Relaxed structures: SnGeSi2O8

A uniaxial stress strained SnGeSi2O8 along [100]. Positive strain is tensile. Indices refer to the conventional cell of the ordered crystal (Cmm2). On the tetragonal axes of the simpler crystal in which Ge and Sn aren't told apart, [100] is of the type <110>. The atoms and the rest of the lattice relaxed, so that the only stress is the imposed one.

SnGeSi2O8 (Cmm2), relaxed in PBE (VASP):
{"group": "Cmm2", "cell": {"a": 6.205, "b": 6.349, "c": 5.808}, "sites": [["Ge", "2a", 0, 0, 0.511], ["O", "4d", 0.1935, 0.5, 0.5284], ["O", "4d", 0.2032, 0.5, 0.9723], ["O", "4e", 0, 0.1771, 0.2369], ["O", "4e", 0, 0.1972, 0.762], ["Si", "2a", 0, 0, 0.9885], ["Si", "2b", 0, 0.5, 0.7549], ["Sn", "2b", 0, 0.5, 0.2462]]}

SnGeSi2O8 (Cmm2), -1% uniaxial strain along [100], relaxed in PBE (VASP):
{"group": "Cmm2", "cell": {"a": 6.143, "b": 6.341, "c": 5.829}, "sites": [["Ge", "2a", 0, 0, 0.5114], ["O", "4d", 0.1937, 0.5, 0.5284], ["O", "4d", 0.2037, 0.5, 0.9722], ["O", "4e", 0, 0.1773, 0.2371], ["O", "4e", 0, 0.198, 0.7619], ["Si", "2a", 0, 0, 0.9882], ["Si", "2b", 0, 0.5, 0.755], ["Sn", "2b", 0, 0.5, 0.2462]]}

SnGeSi2O8 (Cmm2), -2% uniaxial strain along [100], relaxed in PBE (VASP):
{"group": "Cmm2", "cell": {"a": 6.081, "b": 6.334, "c": 5.852}, "sites": [["Ge", "2a", 0, 0, 0.5117], ["O", "4d", 0.1939, 0.5, 0.5284], ["O", "4d", 0.2042, 0.5, 0.9721], ["O", "4e", 0, 0.1775, 0.2372], ["O", "4e", 0, 0.1987, 0.7619], ["Si", "2a", 0, 0, 0.9878], ["Si", "2b", 0, 0.5, 0.7551], ["Sn", "2b", 0, 0.5, 0.2461]]}

SnGeSi2O8 (Cmm2), -3% uniaxial strain along [100], relaxed in PBE (VASP):
{"group": "Cmm2", "cell": {"a": 6.019, "b": 6.327, "c": 5.876}, "sites": [["Ge", "2a", 0, 0, 0.5121], ["O", "4d", 0.1939, 0.5, 0.5285], ["O", "4d", 0.2045, 0.5, 0.9721], ["O", "4e", 0, 0.1776, 0.2373], ["O", "4e", 0, 0.1994, 0.7618], ["Si", "2a", 0, 0, 0.9874], ["Si", "2b", 0, 0.5, 0.7553], ["Sn", "2b", 0, 0.5, 0.246]]}

SnGeSi2O8 (Cmm2), -3% uniaxial strain along [100], other dimensions held, relaxed in PBE (VASP):
{"group": "Cmm2", "cell": {"a": 6.019, "b": 6.349, "c": 5.808}, "sites": [["Ge", "2a", 0, 0, 0.5116], ["O", "4d", 0.1941, 0.5, 0.5287], ["O", "4d", 0.2045, 0.5, 0.9719], ["O", "4e", 0, 0.1776, 0.2374], ["O", "4e", 0, 0.1991, 0.7617], ["Si", "2a", 0, 0, 0.9878], ["Si", "2b", 0, 0.5, 0.7551], ["Sn", "2b", 0, 0.5, 0.2462]]}
